Relaxed structures from a DFT study of B on O's site in TiO2 (I41/amd)

They can include metastable forms and reference structures, such as a clean host or a free molecule. Learned potentials proposed many of the starting structures, and made any amorphous part.

A periodic cell (BO47Ti24, charge -3), relaxed in r2SCAN:
72
Lattice="0 0 9.58 -7.5551 7.5551 0 -9.4438 -1.8888 4.79" pbc="T T T"
Ti -3.751 2.852 1.222
Ti -7.534 6.614 1.167
O -5.664 2.829 1.606
O -9.483 6.46 1.624
O -3.789 2.805 3.201
O -7.549 2.913 3.174
O -7.535 6.526 3.242
O -11.352 6.647 3.199
Ti -5.703 -0.938 3.577
Ti -9.439 2.817 3.607
Ti -5.665 2.838 3.586
Ti -9.434 6.601 3.552
O -9.278 0.997 3.947
O -1.872 0.956 3.942
O -5.704 0.951 3.996
O -13.217 4.719 3.989
O -5.607 4.714 4.004
O -9.458 4.758 3.985
O -9.521 2.915 5.542
O -5.648 -0.943 5.565
O -5.674 2.831 5.58
O -13.256 2.852 5.576
O -9.48 6.63 5.565
B -9.923 -0.941 5.708
Ti -9.405 0.945 5.959
Ti -5.643 0.946 5.996
Ti -1.853 0.945 5.967
Ti -13.22 4.735 5.996
Ti -9.437 4.743 5.966
Ti -5.667 4.722 5.989
O -7.514 0.934 6.412
O -3.782 0.969 6.384
O -11.369 1.116 6.42
O -15.078 4.734 6.409
O -11.335 4.748 6.408
O -7.553 4.719 6.369
O -1.908 0.938 7.906
O -5.633 0.902 7.987
O -9.425 1.035 8.035
O -13.21 4.737 7.983
O -9.437 4.713 7.978
O -5.647 4.667 7.963
Ti -11.289 0.935 8.355
Ti -7.551 0.933 8.376
Ti -3.755 0.944 8.395
Ti -15.134 4.731 8.386
Ti -11.333 4.72 8.384
Ti -7.555 4.726 8.401
O -7.413 6.555 8.732
O -7.558 -0.959 8.782
O -11.356 2.85 8.79
O -7.469 2.79 8.767
O -3.763 2.832 8.8
O -11.304 6.61 8.803
O -11.358 0.946 10.348
O -7.633 4.637 10.328
O -7.544 0.924 10.378
O -3.717 0.949 10.387
O -15.094 4.707 10.382
O -11.369 4.707 10.376
Ti -7.601 -0.945 10.809
Ti -11.325 2.825 10.767
Ti -7.555 2.818 10.77
Ti -11.33 6.601 10.803
O -9.454 -0.954 11.077
O -5.664 -0.942 11.174
O -13.218 2.82 11.189
O -9.456 2.801 11.165
O -7.546 -0.963 12.742
O -11.334 2.818 12.766
Ti -13.222 2.831 13.17
Ti -9.502 -0.944 13.318

A periodic cell (BO47Ti24, charge +1), relaxed in r2SCAN:
72
Lattice="0 0 9.58 -7.5551 7.5551 0 -9.4438 -1.8888 4.79" pbc="T T T"
Ti -7.532 6.595 1.142
Ti -3.8 2.842 1.219
O -5.681 2.837 1.625
O -9.409 6.757 1.552
O -7.611 2.728 3.2
O -3.83 2.803 3.22
O -7.545 6.592 3.17
O -11.317 6.652 3.155
Ti -9.461 3.071 3.544
Ti -9.411 6.74 3.523
Ti -5.637 -0.955 3.568
Ti -5.72 2.799 3.605
O -9.458 4.815 3.87
O -5.712 0.919 4
O -1.885 0.998 3.973
O -13.155 4.714 3.984
O -5.703 4.692 3.978
O -9.441 0.329 4.508
O -9.456 2.937 5.433
B -9.414 -0.604 5.49
O -9.455 6.63 5.524
O -5.702 -0.945 5.562
O -13.263 2.836 5.584
O -5.672 2.819 5.583
Ti -5.686 0.928 5.996
Ti -1.928 0.97 5.964
Ti -13.218 4.727 5.97
Ti -5.66 4.707 5.982
Ti -9.445 4.804 5.995
O -15.122 4.775 6.346
O -3.799 0.936 6.369
Ti -9.462 1.276 6.376
O -7.556 4.721 6.378
O -11.334 4.763 6.379
O -11.357 1.046 6.495
O -7.561 0.997 6.485
O -1.882 0.898 7.905
O -9.453 4.619 7.93
O -13.229 4.707 7.948
O -5.633 0.916 7.993
O -5.663 4.691 7.967
O -9.453 1.103 8.225
Ti -7.489 0.878 8.442
Ti -3.761 0.962 8.373
Ti -7.544 4.602 8.373
Ti -15.125 4.674 8.357
Ti -11.356 4.747 8.374
Ti -11.438 1.001 8.457
O -7.579 6.487 8.744
O -7.532 -0.976 8.754
O -7.461 2.784 8.807
O -3.749 2.832 8.795
O -11.433 2.871 8.824
O -11.304 6.614 8.772
O -15.085 4.686 10.331
O -7.517 0.9 10.403
O -11.392 0.958 10.417
O -3.771 0.969 10.357
O -11.272 4.747 10.381
O -7.594 4.664 10.36
Ti -7.499 -0.982 10.733
Ti -7.562 2.806 10.779
Ti -11.338 2.863 10.789
Ti -11.31 6.632 10.755
O -9.435 -0.991 11.029
O -9.453 2.817 11.148
O -5.631 -0.954 11.151
O -13.219 2.869 11.201
O -7.537 -1.054 12.695
O -11.311 2.752 12.78
Ti -9.421 -1.219 12.934
Ti -13.224 2.824 13.175

A periodic cell (BO47Ti24, charge +3), relaxed in r2SCAN:
72
Lattice="0 0 9.58 -7.5551 7.5551 0 -9.4438 -1.8888 4.79" pbc="T T T"
B -1.302 0.956 1.176
Ti -3.886 2.831 1.172
Ti -7.422 6.506 1.183
O -1.815 -0.3 1.409
O -5.676 2.928 1.592
O -3.69 2.873 3.106
O -11.219 6.559 3.099
O -7.589 6.566 3.125
O -7.525 2.783 3.198
Ti -5.622 -0.971 3.593
Ti -9.434 2.823 3.599
Ti -5.655 2.841 3.6
Ti -9.412 6.617 3.719
O -5.565 0.936 3.961
O -13.165 4.71 4.009
O -9.378 4.693 4.017
O -5.642 4.723 3.994
O -9.35 0.876 4.056
O -1.86 0.946 4.064
O -5.598 -0.956 5.553
O -13.103 2.81 5.596
O -9.546 2.806 5.606
O -5.66 2.822 5.563
O -9.422 6.603 5.603
Ti -5.628 0.918 5.94
Ti -9.329 0.996 5.987
Ti -1.903 0.961 6.043
Ti -13.141 4.706 5.986
Ti -9.408 4.7 6.014
Ti -5.639 4.707 5.993
O -11.278 0.296 6.223
O -7.549 0.8 6.35
O -3.772 0.942 6.383
O -11.295 4.748 6.412
O -7.535 4.681 6.405
O -15.076 4.782 6.365
O -9.485 0.999 7.929
O -5.701 0.97 7.929
O -1.887 0.941 8.014
O -13.212 4.72 7.983
O -5.645 4.724 7.984
O -9.41 4.761 7.981
Ti -7.554 0.925 8.392
Ti -3.838 0.961 8.363
Ti -15.081 4.71 8.388
Ti -11.303 4.747 8.387
Ti -7.532 4.705 8.38
Ti -11.332 0.954 8.522
O -7.588 -0.948 8.783
O -7.548 2.838 8.797
O -3.755 2.838 8.767
O -11.312 2.857 8.812
O -11.329 6.626 8.767
O -7.449 6.676 8.849
O -4.038 0.956 10.318
O -7.516 0.928 10.358
O -11.346 0.959 10.4
O -15.143 4.715 10.358
O -7.667 4.724 10.391
O -11.17 4.772 10.39
Ti -11.403 6.664 10.743
Ti -7.533 -0.979 10.773
Ti -7.582 2.782 10.782
Ti -11.315 2.92 10.791
O -5.648 -1.016 11.164
O -9.432 -0.922 11.191
O -9.423 2.783 11.204
O -13.194 2.892 11.18
O -7.498 -0.951 12.759
O -11.297 2.811 12.769
Ti -9.415 -0.942 13.09
Ti -13.193 2.828 13.167

A periodic cell (BO47Ti24, charge -2, atomic moments summing to 0.7 μB), relaxed in r2SCAN:
72
Lattice="0 0 9.58 -7.5551 7.5551 0 -9.4438 -1.8888 4.79" pbc="T T T"
Ti -3.763 2.844 1.213
Ti -7.512 6.575 1.18
O -5.666 2.835 1.602
O -9.461 6.569 1.608
O -3.784 2.819 3.193
O -7.548 2.912 3.175
O -7.53 6.503 3.233
O -11.341 6.633 3.189
Ti -5.686 -0.943 3.576
Ti -9.44 2.819 3.6
Ti -5.664 2.841 3.587
Ti -9.426 6.606 3.561
O -9.258 0.99 3.97
O -5.689 0.951 3.989
O -1.857 0.958 3.954
O -13.212 4.715 3.99
O -5.604 4.715 4.008
O -9.455 4.753 3.979
O -9.555 2.911 5.545
O -5.639 -0.944 5.561
O -13.235 2.848 5.581
O -5.684 2.826 5.58
O -9.473 6.632 5.562
B -9.986 -0.946 5.717
Ti -5.642 0.94 5.982
Ti -9.399 0.976 5.971
Ti -1.853 0.95 5.975
Ti -13.207 4.733 5.992
Ti -9.44 4.749 5.965
Ti -5.665 4.718 5.989
O -7.529 0.89 6.4
O -11.356 1.018 6.404
O -3.783 0.964 6.382
O -7.556 4.715 6.37
O -15.081 4.769 6.398
O -11.333 4.763 6.409
O -1.914 0.937 7.927
O -5.65 0.912 7.973
O -9.429 1.059 8.026
O -13.212 4.729 7.979
O -9.436 4.723 7.972
O -5.649 4.665 7.961
Ti -11.3 0.939 8.364
Ti -7.557 0.934 8.382
Ti -3.777 0.944 8.384
Ti -15.125 4.732 8.395
Ti -11.333 4.724 8.386
Ti -7.557 4.719 8.39
O -7.57 -0.958 8.789
O -7.468 2.794 8.77
O -3.77 2.831 8.796
O -11.358 2.851 8.791
O -11.323 6.612 8.798
O -7.381 6.556 8.752
O -7.667 4.639 10.329
O -11.357 0.947 10.353
O -7.548 0.923 10.375
O -3.746 0.949 10.377
O -15.103 4.71 10.383
O -11.33 4.715 10.381
Ti -7.591 -0.948 10.815
Ti -11.324 2.829 10.77
Ti -7.558 2.812 10.775
Ti -11.33 6.609 10.796
O -9.455 -0.946 11.116
O -5.662 -0.947 11.173
O -13.217 2.833 11.186
O -9.455 2.786 11.172
O -7.541 -0.959 12.756
O -11.332 2.806 12.764
Ti -13.222 2.829 13.169
Ti -9.497 -0.95 13.285

A periodic cell (BO47Ti24, charge +2, atomic moments summing to 0.8 μB), relaxed in r2SCAN:
72
Lattice="0 0 9.58 -7.5551 7.5551 0 -9.4438 -1.8888 4.79" pbc="T T T"
Ti -3.805 2.844 1.211
Ti -7.524 6.494 1.236
O -5.682 2.832 1.618
O -9.415 6.731 1.57
O -7.612 2.721 3.192
O -3.827 2.805 3.21
O -7.545 6.588 3.181
O -11.326 6.67 3.16
Ti -9.463 3.105 3.51
Ti -9.439 6.761 3.53
Ti -5.646 -0.954 3.571
Ti -5.725 2.799 3.604
O -9.457 4.834 3.881
O -5.713 0.922 4.001
O -1.86 1.013 3.969
O -13.159 4.718 3.981
O -5.697 4.691 3.979
O -9.432 0.205 4.615
O -9.439 2.938 5.428
O -9.486 6.644 5.531
O -5.716 -0.948 5.561
B -9.378 -0.705 5.557
O -13.241 2.832 5.582
O -5.694 2.817 5.584
Ti -5.695 0.925 5.986
Ti -1.961 0.992 5.956
Ti -13.208 4.723 5.967
Ti -5.654 4.701 5.981
Ti -9.446 4.834 5.996
O -3.808 0.942 6.361
Ti -9.468 1.343 6.373
O -15.108 4.722 6.364
O -7.553 4.748 6.377
O -11.329 4.755 6.377
O -11.335 1.026 6.481
O -7.586 0.962 6.474
O -1.876 0.95 7.896
O -9.449 4.628 7.927
O -5.642 0.915 7.986
O -13.22 4.733 7.953
O -5.662 4.709 7.965
O -9.457 1.164 8.201
Ti -7.486 0.882 8.433
Ti -3.763 0.97 8.374
Ti -7.537 4.604 8.357
Ti -15.094 4.671 8.369
Ti -11.346 4.757 8.376
Ti -11.449 1.019 8.453
O -7.553 -0.97 8.75
O -7.451 2.791 8.794
O -3.767 2.835 8.792
O -11.441 2.88 8.818
O -7.593 6.509 8.765
O -11.287 6.626 8.77
O -15.054 4.687 10.336
O -7.549 0.902 10.394
O -11.376 0.969 10.408
O -3.762 0.97 10.351
O -7.589 4.657 10.353
O -11.29 4.754 10.379
Ti -7.475 -0.991 10.72
Ti -7.557 2.778 10.774
Ti -11.345 2.877 10.785
Ti -11.305 6.637 10.751
O -9.44 -1.052 11.02
O -5.634 -0.941 11.148
O -9.451 2.854 11.144
O -13.216 2.855 11.199
O -7.551 -1.031 12.689
O -11.306 2.753 12.781
Ti -9.429 -1.262 12.863
Ti -13.221 2.826 13.174

A periodic cell (BO47Ti24, charge +5), relaxed in r2SCAN:
72
Lattice="0 0 9.58 -7.5551 7.5551 0 -9.4438 -1.8888 4.79" pbc="T T T"
Ti -3.931 2.979 1.174
Ti -7.429 6.391 1.233
B -2.243 0.969 1.289
O -1.708 -0.285 1.486
O -5.685 2.876 1.571
O -3.695 2.882 3.086
O -11.218 6.554 3.086
O -7.53 2.731 3.195
O -7.56 6.504 3.169
Ti -5.613 -0.959 3.583
Ti -5.642 2.819 3.61
Ti -9.428 2.884 3.593
Ti -9.39 6.634 3.674
O -5.542 0.936 3.97
O -1.871 0.95 4.019
O -13.142 4.72 3.986
O -9.41 4.688 3.981
O -5.616 4.701 3.994
O -9.382 0.741 4.211
O -5.63 -0.943 5.54
O -5.676 2.817 5.57
O -13.087 2.855 5.593
O -9.499 2.867 5.621
O -9.407 6.618 5.569
Ti -5.665 0.942 5.947
Ti -1.902 0.961 5.992
Ti -9.343 1.141 6.046
Ti -5.638 4.713 5.987
Ti -13.147 4.77 5.98
Ti -9.397 4.78 6.041
O -11.171 0.326 6.285
O -7.563 0.807 6.363
O -3.776 0.934 6.377
O -7.523 4.692 6.404
O -15.078 4.753 6.371
O -11.286 4.772 6.408
O -5.679 0.952 7.944
O -1.875 0.96 7.948
O -9.464 1.045 7.977
O -13.197 4.736 7.967
O -9.398 4.829 7.978
O -5.649 4.783 7.995
Ti -3.795 0.96 8.282
Ti -7.536 0.89 8.377
Ti -7.505 4.64 8.369
Ti -15.061 4.678 8.382
Ti -11.302 4.741 8.358
Ti -11.321 0.971 8.48
O -7.585 -0.964 8.749
O -7.537 2.84 8.771
O -3.835 2.814 8.808
O -11.319 2.862 8.793
O -11.359 6.651 8.808
O -7.474 6.836 8.992
O -7.509 0.914 10.335
O -11.351 0.951 10.368
O -15.097 4.705 10.352
O -11.137 4.716 10.392
O -7.644 4.672 10.391
O -3.578 0.956 10.475
Ti -7.513 -0.997 10.718
Ti -11.414 6.489 10.749
Ti -7.6 2.722 10.794
Ti -11.319 2.839 10.791
O -5.62 -0.964 11.109
O -9.416 -0.929 11.107
O -9.429 2.756 11.216
O -13.188 2.864 11.189
O -7.471 -0.94 12.69
O -11.295 2.737 12.777
Ti -9.379 -0.932 12.972
Ti -13.184 2.846 13.146

A periodic cell (BO47Ti24, charge +4, atomic moments summing to 0.6 μB), relaxed in r2SCAN:
72
Lattice="0 0 9.58 -7.5551 7.5551 0 -9.4438 -1.8888 4.79" pbc="T T T"
B -1.475 0.961 1.232
Ti -3.925 2.851 1.166
Ti -7.398 6.414 1.2
O -1.783 -0.318 1.403
O -5.691 2.922 1.592
O -3.685 2.868 3.089
O -11.218 6.579 3.083
O -7.589 6.556 3.123
O -7.528 2.75 3.203
Ti -5.622 -0.972 3.601
Ti -9.432 2.846 3.587
Ti -5.654 2.831 3.611
Ti -9.414 6.618 3.715
O -5.556 0.934 3.966
O -1.856 0.954 4.047
O -13.151 4.714 4.006
O -9.392 4.695 4.012
O -5.637 4.713 3.993
O -9.379 0.837 4.112
O -5.611 -0.957 5.552
O -13.096 2.814 5.593
O -9.495 2.846 5.622
O -5.661 2.821 5.569
O -9.422 6.611 5.596
Ti -5.628 0.917 5.941
Ti -1.929 0.974 6.032
Ti -9.308 1.098 6.005
Ti -13.128 4.706 5.986
Ti -9.402 4.748 6.037
Ti -5.629 4.7 5.992
O -11.25 0.332 6.199
O -7.547 0.812 6.352
O -3.775 0.938 6.38
O -15.067 4.747 6.365
O -11.288 4.744 6.414
O -7.526 4.697 6.413
O -9.492 1.004 7.929
O -5.698 0.961 7.932
O -1.887 0.948 8
O -13.206 4.721 7.983
O -5.645 4.744 7.991
O -9.402 4.791 7.987
Ti -7.542 0.913 8.386
Ti -3.829 0.963 8.368
Ti -15.067 4.697 8.387
Ti -7.521 4.682 8.369
Ti -11.3 4.75 8.388
Ti -11.336 0.97 8.535
O -7.592 -0.956 8.767
O -7.558 2.835 8.789
O -3.783 2.84 8.766
O -11.311 2.864 8.818
O -11.342 6.626 8.768
O -7.466 6.724 8.903
O -7.509 0.915 10.348
O -3.982 0.957 10.33
O -11.355 0.964 10.405
O -15.139 4.706 10.351
O -7.641 4.683 10.399
O -11.153 4.77 10.394
Ti -7.528 -0.999 10.745
Ti -11.44 6.645 10.733
Ti -7.591 2.74 10.787
Ti -11.323 2.927 10.796
O -5.653 -1.031 11.148
O -9.429 -0.927 11.159
O -9.426 2.775 11.213
O -13.193 2.898 11.182
O -7.494 -0.944 12.74
O -11.295 2.797 12.775
Ti -9.4 -0.939 13.018
Ti -13.189 2.832 13.169

A periodic cell (BO95Ti48, charge +5), relaxed in r2SCAN:
144
Lattice="0 -7.5551 9.58 0 7.5551 9.58 -11.3326 -7.5551 0" pbc="T T T"
O -3.631 -2.854 0.801
Ti -7.519 -4.742 1.18
O -1.74 -0.311 1.486
O -5.663 -4.685 1.588
O -3.698 -1.007 3.092
O -7.575 -4.731 3.171
O -3.786 -4.739 3.174
O -0.046 -1.047 3.185
Ti -9.426 -8.509 3.629
Ti -9.427 -4.735 3.63
Ti -5.672 -4.729 3.59
Ti -5.666 -0.966 3.605
Ti -1.879 -0.956 3.736
O -9.514 -6.62 3.998
O -5.69 -6.623 3.982
O -1.899 -2.858 4.008
O -5.65 -2.844 3.99
O -1.899 0.934 4.053
O -5.646 -0.959 5.548
O -9.454 -8.514 5.581
O -9.447 -4.726 5.58
O -5.679 -4.731 5.569
O -1.903 -4.747 5.579
O -1.883 -0.971 5.614
O -1.887 2.839 5.612
Ti -5.738 -6.623 5.948
Ti -9.426 -10.416 5.983
Ti -9.456 -6.622 5.982
Ti -5.677 -2.857 5.985
Ti -1.892 -2.905 6
Ti -9.426 -2.828 5.978
Ti -5.635 0.929 5.959
Ti -1.896 0.936 6.037
O -11.331 -10.418 6.41
O -7.58 -6.623 6.378
O -3.807 -6.628 6.364
O -11.329 -2.838 6.409
O -7.557 -2.839 6.396
O -3.772 -2.844 6.402
O -3.764 0.933 6.395
O -0.008 0.94 6.397
O -1.896 -6.621 7.935
O -5.655 0.933 7.947
O -9.458 -10.478 7.987
O -9.455 -6.626 7.97
O -5.692 -6.619 7.96
O -1.874 -2.954 7.987
O -5.663 -2.856 7.98
O -9.459 -2.759 7.989
O -1.888 0.934 7.999
O -1.873 4.829 7.983
Ti -11.326 -10.365 8.348
Ti -11.324 -6.623 8.349
Ti -3.817 -6.62 8.253
Ti -11.319 -2.882 8.347
Ti -3.775 -2.84 8.348
Ti -7.553 -10.412 8.384
Ti -7.571 -6.623 8.385
Ti -7.55 -2.831 8.384
Ti -7.532 0.934 8.366
Ti -3.795 0.935 8.375
O -7.583 -8.518 8.779
O -3.832 -8.472 8.816
O -3.829 -4.77 8.817
O -7.592 -4.726 8.777
O -3.775 -0.97 8.782
O -0.001 -0.985 8.77
O -7.532 -0.946 8.783
O -3.774 2.838 8.783
O 0.001 2.85 8.77
O -11.295 -12.491 8.981
O -11.291 -0.74 8.985
O -11.309 -6.621 10.342
O -7.609 -10.411 10.368
O -7.572 -6.622 10.363
O -7.598 -2.832 10.368
O -3.638 -2.833 10.382
O -0.087 -2.815 10.401
O -7.515 0.935 10.357
O -3.813 0.934 10.361
O -0.097 4.684 10.397
O -3.602 -6.62 10.49
Ti -7.624 -8.518 10.746
Ti -7.631 -4.726 10.744
Ti -11.232 -12.089 10.834
Ti -3.934 -8.647 10.757
Ti -3.943 -4.595 10.758
Ti -11.233 -1.152 10.831
Ti -7.519 -0.944 10.76
Ti -3.779 -0.922 10.775
Ti -0.023 -0.893 10.807
Ti -3.778 2.79 10.778
Ti -0.024 2.761 10.808
B -2.27 -6.619 10.874
O -5.684 -8.539 11.131
O -1.736 -5.378 11.067
O -5.691 -4.71 11.131
O -9.468 -12.409 11.171
O -9.463 -8.529 11.172
O -9.466 -4.705 11.17
O -5.663 -1 11.169
O -1.892 -0.893 11.178
O -9.465 -0.846 11.172
O -1.891 2.761 11.183
O -7.529 -8.505 12.745
O -7.533 -4.74 12.745
O -3.703 -4.685 12.67
O -0.046 -4.633 12.766
O -7.574 -0.956 12.754
O -3.785 -0.948 12.752
O -0.001 -0.943 12.756
O -0.001 2.809 12.759
Ti -9.43 -8.515 13.167
Ti -9.432 -4.723 13.173
Ti -5.673 -4.729 13.186
Ti -5.671 -0.964 13.17
Ti -1.903 -0.945 13.161
Ti -1.904 2.817 13.164
Ti -1.884 -4.719 13.315
O -9.41 -6.621 13.539
O -5.575 -6.625 13.536
O -9.436 -10.397 13.572
O -9.44 -2.841 13.57
O -5.649 -2.849 13.568
O -1.904 -2.83 13.583
O -1.909 0.933 13.568
O -9.437 -8.508 15.139
O -9.428 -4.731 15.137
O -5.65 -4.735 15.128
O -5.68 -0.962 15.148
O -1.892 -0.944 15.155
Ti -9.349 -6.625 15.503
Ti -1.924 0.933 15.53
Ti -5.677 -2.837 15.565
Ti -1.89 -2.78 15.585
O -11.321 -6.618 15.872
O -7.512 -6.628 15.926
O -7.557 -2.848 15.975
O -3.771 -2.847 15.98
O -9.405 -6.616 17.481
O -5.662 -2.833 17.558
Ti -11.297 -6.618 17.72
Ti -3.776 -2.848 17.926
O -7.526 -4.74 18.361

A periodic cell (BO47Ti24, charge +5), relaxed in r2SCAN:
72
Lattice="0 0 9.58 -7.5551 7.5551 0 -9.4438 -1.8888 4.79" pbc="T T T"
B -2.113 0.979 0.793
Ti -3.917 2.96 1.179
Ti -7.449 6.383 1.215
O -1.721 -0.329 1.443
O -5.676 2.844 1.572
O -3.699 2.929 3.085
O -11.255 6.538 3.091
O -7.514 2.775 3.197
O -7.557 6.498 3.159
Ti -5.613 -0.942 3.606
Ti -5.646 2.845 3.618
Ti -9.425 2.852 3.572
Ti -9.395 6.582 3.571
O -1.889 0.966 3.93
O -9.416 4.691 3.946
O -5.526 0.955 3.999
O -13.18 4.741 4.002
O -5.616 4.721 4.003
O -9.278 0.839 4.174
O -9.397 6.63 5.483
O -5.563 -0.917 5.562
O -5.6 2.822 5.591
O -13.081 2.866 5.6
O -9.533 2.899 5.621
Ti -1.911 0.983 5.752
Ti -5.645 0.954 5.973
Ti -9.339 1.177 6.013
Ti -5.632 4.73 5.989
Ti -13.159 4.768 5.997
Ti -9.398 4.808 6.011
O -11.129 0.342 6.244
O -7.519 0.84 6.372
O -7.522 4.676 6.396
O -15.082 4.812 6.38
O -11.281 4.806 6.407
O -3.611 0.954 6.533
O -5.668 0.961 7.977
O -9.439 1.079 7.962
O -13.203 4.744 7.975
O -5.639 4.768 7.975
O -9.389 4.874 7.963
Ti -11.289 4.782 8.348
Ti -7.575 0.9 8.389
Ti -11.32 1.032 8.375
Ti -3.863 0.984 8.389
Ti -15.067 4.711 8.378
Ti -7.5 4.667 8.358
O -7.615 -0.951 8.778
O -7.516 2.841 8.793
O -11.302 2.893 8.754
O -3.853 2.857 8.802
O -11.397 6.652 8.812
O -1.792 0.97 8.94
O -7.384 6.741 8.952
O -11.346 0.98 10.286
O -7.59 0.904 10.359
O -15.161 4.733 10.373
O -11.129 4.746 10.392
O -7.646 4.664 10.403
O -3.613 0.977 10.461
Ti -7.519 -0.987 10.777
Ti -7.592 2.729 10.787
Ti -11.323 2.869 10.767
Ti -11.406 6.537 10.759
O -5.653 -0.933 11.115
O -9.429 2.761 11.213
O -13.179 2.921 11.175
O -9.594 -0.926 11.273
O -7.496 -0.924 12.723
O -11.298 2.736 12.759
Ti -9.407 -0.939 13.075
Ti -13.176 2.867 13.155

A periodic cell (BO95Ti48, charge +5), relaxed in r2SCAN:
144
Lattice="0 -7.5551 9.58 0 7.5551 9.58 -11.3326 -7.5551 0" pbc="T T T"
O -3.639 -2.836 0.797
Ti -7.547 -4.733 1.173
O -1.748 -0.335 1.423
O -5.681 -4.68 1.583
O -3.722 -0.999 3.097
O -7.579 -4.735 3.169
O -3.8 -4.707 3.155
O -0.047 -1.049 3.167
Ti -9.438 -8.494 3.604
Ti -9.439 -4.722 3.606
Ti -5.678 -4.712 3.582
Ti -1.888 -0.905 3.652
O -9.53 -6.609 3.987
O -5.667 -6.612 4.001
O -5.681 -2.833 3.986
O -1.911 -2.816 3.954
O -1.892 0.941 4.026
O -1.902 -4.719 5.517
O -5.662 -0.944 5.544
O -9.453 -8.5 5.568
O -9.453 -4.719 5.568
O -5.622 -4.73 5.578
O -1.889 -0.951 5.56
O -1.89 2.834 5.557
Ti -9.432 -10.395 5.971
Ti -9.462 -6.609 5.963
Ti -5.724 -6.611 5.959
Ti -1.901 -2.866 5.973
Ti -9.432 -2.82 5.971
Ti -5.678 -2.842 5.979
Ti -1.906 0.942 6.013
O -7.553 -6.611 6.363
O -7.56 -2.829 6.376
O -3.773 -2.813 6.385
O -0.009 -2.834 6.39
O -3.775 0.942 6.381
O -0.014 0.943 6.377
O -0.009 4.715 6.391
O -3.648 -6.615 6.498
O -9.454 -6.615 7.948
O -5.677 0.942 7.931
O -9.457 -10.424 7.965
O -5.691 -6.613 7.974
O -1.879 -2.943 7.957
O -9.457 -2.799 7.965
O -5.67 -2.833 7.965
O -1.899 0.941 7.976
O -1.879 4.827 7.958
Ti -11.327 -10.379 8.328
Ti -3.889 -6.614 8.349
Ti -11.326 -2.852 8.329
Ti -3.776 -2.839 8.343
Ti -0.01 0.938 8.325
Ti -7.556 -10.401 8.373
Ti -7.605 -6.615 8.389
Ti -7.556 -2.826 8.372
Ti -7.544 0.941 8.375
Ti -3.806 0.941 8.37
O -7.575 -8.506 8.772
O -3.867 -8.493 8.797
O -7.579 -4.722 8.771
O -3.866 -4.736 8.795
O -3.79 -0.959 8.773
O -0.004 -0.972 8.762
O -7.563 -0.942 8.773
O -3.79 2.841 8.774
O -0.002 2.852 8.762
O -11.219 -12.398 8.933
O -1.834 -6.616 8.904
O -11.219 -0.83 8.937
O -11.316 -6.616 10.322
B -2.15 -6.613 10.341
O -7.515 0.941 10.346
O -7.613 -10.401 10.362
O -7.583 -6.614 10.354
O -3.648 -6.611 10.438
O -7.613 -2.827 10.361
O -3.641 -2.838 10.375
O -0.116 -2.794 10.39
O -3.831 0.941 10.351
O -0.113 4.673 10.392
Ti -7.623 -8.511 10.744
Ti -7.633 -4.717 10.742
Ti -11.267 -12.066 10.808
Ti -3.914 -8.606 10.765
Ti -3.926 -4.622 10.764
Ti -11.27 -1.166 10.808
Ti -7.545 -0.942 10.754
Ti -3.8 -0.926 10.758
Ti -0.019 -0.883 10.779
Ti -3.805 2.807 10.758
Ti -0.022 2.759 10.778
O -1.73 -5.361 11.006
O -5.686 -8.516 11.131
O -5.692 -4.709 11.13
O -1.901 -0.891 11.148
O -1.903 2.769 11.148
O -9.48 -12.411 11.165
O -9.468 -8.516 11.17
O -9.471 -4.712 11.17
O -5.68 -0.994 11.164
O -9.481 -0.82 11.165
O -7.55 -8.477 12.745
O -7.552 -4.745 12.746
O -3.72 -4.673 12.67
O -0.045 -4.611 12.748
O -3.799 -0.962 12.735
O -0.013 -0.945 12.742
O -0.015 2.827 12.742
O -7.579 -0.934 12.75
Ti -1.911 -1.034 13.097
Ti -1.913 2.915 13.094
Ti -9.452 -8.5 13.17
Ti -5.686 -8.504 13.172
Ti -1.887 -4.767 13.229
Ti -9.456 -4.718 13.173
Ti -5.692 -4.719 13.175
Ti -5.676 -0.957 13.161
O -5.589 -6.612 13.532
O -1.915 -2.858 13.534
O -1.947 0.94 13.457
O -9.428 -10.383 13.566
O -9.457 -6.61 13.566
O -9.433 -2.835 13.564
O -5.677 -2.836 13.566
O -5.663 -4.726 15.124
O -1.901 -0.956 15.097
O -9.504 -8.489 15.154
O -9.502 -4.732 15.153
O -5.622 -0.939 15.159
Ti -1.949 0.941 15.267
Ti -9.364 -6.611 15.539
Ti -5.639 -6.614 15.53
Ti -5.679 -2.826 15.56
Ti -1.901 -2.808 15.555
O -7.553 -6.613 15.918
O -3.774 -2.859 15.967
O -7.56 -2.84 15.957
O -0.179 0.941 16.013
O -9.445 -6.614 17.504
O -5.67 -2.841 17.545
Ti -11.329 -6.615 17.804
Ti -3.776 -2.834 17.925
O -7.564 -4.732 18.353
